Computed properties of NbWV2Ge8 (Pmmm)

This crystal was built from NbWMo2Ge8 (Pmmm; itself made from WMoSi4 by substitution) by replacing Mo by V.

GPAW relaxed the cell in PBEsol, with GPAW's PBE PAW data sets, plane waves to 500 eV, Gaussian smearing of 0.1 eV. A copy was also relaxed with the machine-learned potential PET-OMAD-S and PBE+rVV10L (VASP).

Computing times, on virtual CPUs of a shared server
Method | k-points | One run
PBEsol (GPAW) | 10×5×4 | 3 min on 4 CPUs
PBE+rVV10L (VASP) | 10×5×4 | not given
PET-OMAD-S | n/a | under 1 s on 1 CPU
One run is the wall time to compute the 12-atom cell from scratch, at fixed geometry with those k-points, plus any analysis of its bands, orbitals and charges, which differs between methods.

The density of states is a broadened average over interpolated bands, and can be 20% or more from the value at the Fermi level itself.

The crystal is orthorhombic (Pmmm). Its primitive cell in extended XYZ format, in Å:
12
Lattice="3.29 0 0 0 0 -6.5859 0 8.2472 0" pbc="T T T"
Ge 1.645 1.294 -3.293
Ge 0 5.506 -1.626
Ge 0 2.741 -1.626
Ge 1.645 6.953 -3.293
Ge 1.645 1.302 0
Ge 0 5.506 -4.96
Ge 0 2.741 -4.96
Ge 1.645 6.946 0
Nb 1.645 4.124 -3.293
V 0 0 -1.641
V 0 0 -4.945
W 1.645 4.124 0

Method | Formation energy (eV/atom) | Volume per atom (Å³) | Bulk modulus (GPa) | Density of states within 0.4 eV of E_F (states/eV per atom)
PBEsol | −0.232 | 14.89 | n/a | 0.37
PET-OMAD-S | −0.201 | 14.87 | 149 | n/a
PBE+rVV10L | −0.164 | 15.42 | n/a | 0.39

It has no band gap in PBEsol.

At 0 K, PET-OMAD-S finds no imaginary vibration in a supercell of 24 atoms.